Ga6Al2As5Sb3 (R3m)

This crystal was built from Ga6Al2P5Sb3 (R3m; itself made from GaP by substitution) by replacing P by As.

Method
r2SCAN: meta-GGA DFT (VASP), gave the structure
PBEsol: plane-wave DFT (VASP), relaxed for itself
PET-OMAD-S: machine-learned potential, relaxed for itself

Computing times, on virtual CPUs of a shared AMD EPYC server
Method | k-points | One run
r2SCAN (VASP) | 7×7×7 | 3.6 min on 16 CPUs
PBEsol (VASP) | 7×7×7 | 4.4 min on 8 CPUs
PET-OMAD-S | n/a | under 1 s on 1 CPU
One run is the wall time to compute the 16-atom cell from scratch, at fixed geometry with those k-points, plus any analysis of its bands, orbitals and charges, which differs between methods.

Properties
Method | Formation energy (eV/atom) | Volume per atom (Å³) | Bulk modulus (GPa)
r2SCAN | −0.343 | 25.20 | n/a
PBEsol | −0.207 | 25.08 | n/a
PET-OMAD-S | −0.214 | 25.01 | 56

It has no band gap in r2SCAN.

Stability
At 0 K, PET-OMAD-S finds no imaginary vibration in a supercell of 64 atoms.

Structure
The crystal is trigonal (R3m). Its primitive cell in extended XYZ format, in Å:
16
Lattice="0.3144 -3.5765 2.0729 0 0 4.1457 -26.8853 -3.565 -2.0729" pbc="T T T"
Al -23.168 -4.44 0
Al -9.768 -4.463 2.073
As -20.72 -4.224 0
As -17.394 -5.133 2.073
As -14.388 -2.466 2.073
As -7.319 -4.248 2.073
As -0.595 -2.455 4.146
Ga 0.28 -3.58 2.073
Ga -19.843 -5.349 2.073
Ga -16.839 -2.682 2.073
Ga -13.516 -3.591 0
Ga -6.754 -1.795 2.073
Ga -3.035 -2.67 4.146
Sb -24.279 -3.336 2.073
Sb -10.875 -3.359 4.146
Sb -4.114 -1.563 2.073

Al has 1 As at 2.46 and 3 Sb at 2.60 Å.